Relaxed structures: Pb4S3Se

One point defect at a time was put into Pb4S3Se: Se-on-S antisite (site 1 of 2); Se vacancy. The perfect cell has 32 atoms. Its lattice was held, and the atoms relaxed.

A neutral Se-on-S antisite (site 1 of 2) in Pb4S3Se (R-3m), 32-atom cell, relaxed in PBEsol (VASP):
{"group": "R3m", "cell": {"a": 8.417, "c": 41.228}, "sites": [["Pb", "3a", 0, 0, 0.1258], ["Pb", "3a", 0, 0, 0.3776], ["Pb", "3a", 0, 0, 0.6227], ["Pb", "3a", 0, 0, 0.8742], ["Pb", "9b", 0.0009, 0.5005, 0.8745], ["Pb", "9b", 0.0051, 0.5026, 0.1266], ["Pb", "9b", 0.1673, 0.3346, 0.9556], ["Pb", "9b", 0.1696, 0.3392, 0.71], ["S", "3a", 0, 0, 0.2483], ["S", "3a", 0, 0, 0.5011], ["S", "9b", 0.1668, 0.3336, 0.5818], ["S", "9b", 0.1669, 0.3338, 0.0849], ["S", "9b", 0.167, 0.3339, 0.8334], ["Se", "3a", 0, 0, 0.7513], ["Se", "3a", 0, 0, 0.9985], ["Se", "9b", 0, 0.5, 0.9999]]}

A neutral Se vacancy in Pb4S3Se (R-3m), 32-atom cell, spin-polarized, relaxed in PBEsol (VASP):
{"group": "R-3m", "cell": {"a": 8.417, "c": 41.228}, "sites": [["Pb", "6c", 0, 0, 0.1259], ["Pb", "6c", 0, 0, 0.3773], ["Pb", "18h", 0.001, 0.5005, 0.8747], ["Pb", "18h", 0.0095, 0.5048, 0.6238], ["S", "3b", 0, 0, 0.5], ["S", "6c", 0, 0, 0.2519], ["S", "9d", 0, 0.5, 0.5], ["S", "18h", 0.0005, 0.5003, 0.7514], ["Se", "9e", 0, 0.5, 0]]}
